HgZnSSe (P63mc)

This crystal was modelled from MgZnSSe (P63mc; itself made from ZnS by substitution) by replacing Mg by Hg.

We optimised the atoms and lattice with plane-wave HSE06 in VASP, keeping the symmetry. For comparison we relaxed it with r2SCAN (VASP).

Computing times, on virtual CPUs of a shared Intel Xeon server
Method | k-points | One run
HSE06 (VASP) | 3×3×1 | not given
r2SCAN (VASP) | 7×7×2 | not given
MGGAC (VASP) | 7×7×2 | not given
SCAN (GPAW) | 7×7×2 | 3.5 min on 6 CPUs
Hartree-Fock (VASP) | 4×4×1 | not given
HSE06+BSE (VASP) | 9×9×3 | not given
One run is the wall time to compute the 8-atom cell from scratch, at fixed geometry with those k-points, plus any analysis of its bands, orbitals and charges, which differs between methods. Semilocal runs correct the energies, forces and stresses of HSE06 (VASP) for a coarse k-mesh, and a single run's time leaves them out. The time of a method with +BSE in its name includes its semilocal bands and screening, but not the run whose gap it borrows.

Spin-orbit coupling is left out of the properties listed below, though the crystal holds Hg. The formation energy's elemental references include the S8 molecule. Optical values are for the mean permittivity over polarisations, from direct transitions, broadened by 0.1 eV or more, and lack excitons, local fields and phonons. They have a k-mesh of their own (14×14×4), which can leave them a few per cent off. For HSE06 they come from its own bands, often on a coarser mesh. The onset of absorption is not the band gap. In tests on known crystals, it was typically 23% too low in PBEsol and 8% too low in r2SCAN, but 9% too high with the hybrid HSE06. The HSE06 k-mesh is coarse, which can put its gap about 0.1 eV off.

The crystal is hexagonal (P63mc). Its primitive cell in JSON:
{"lattice_angstrom": [[4.1037, 0.0, 0.0], [-2.0518, 3.5539, 0.0], [0.0, 0.0, 13.462]], "species": ["Hg", "Hg", "S", "S", "Zn", "Zn", "Se", "Se"], "fractional": [[0.0, 0.0, 0.4985], [0.0, 0.0, 0.9985], [0.6667, 0.3333, 0.9278], [0.3333, 0.6667, 0.4278], [0.6667, 0.3333, 0.7538], [0.3333, 0.6667, 0.2538], [0.0, 0.0, 0.6949], [0.0, 0.0, 0.1949]]}

Property | Method and value
Band gap (eV) | HSE06 gives 1.25, r2SCAN gives 0.62
Formation energy (eV/atom) | HSE06 gives −0.558, r2SCAN gives −0.531
Volume per atom (Å³) | HSE06 gives 24.54, r2SCAN gives 24.36
Onset of strong absorption (10 per μm), in eV | HSE06 gives 3.08, r2SCAN gives 2.42

In HSE06 the gap is direct; the valence edge is mainly S p and Se p; the conduction edge is mainly Hg s and S s. Hartree-Fock typically makes a semiconductor's gap 5.9 eV too wide. Hartree-Fock in the program VASP disagrees on the band gap, giving 7.50 eV. All-electron LDA in the program FLEUR disagrees on the band gap, giving 0.00 eV.

At 0 K, PBEsol in the program VASP finds no imaginary vibration at the zone centre.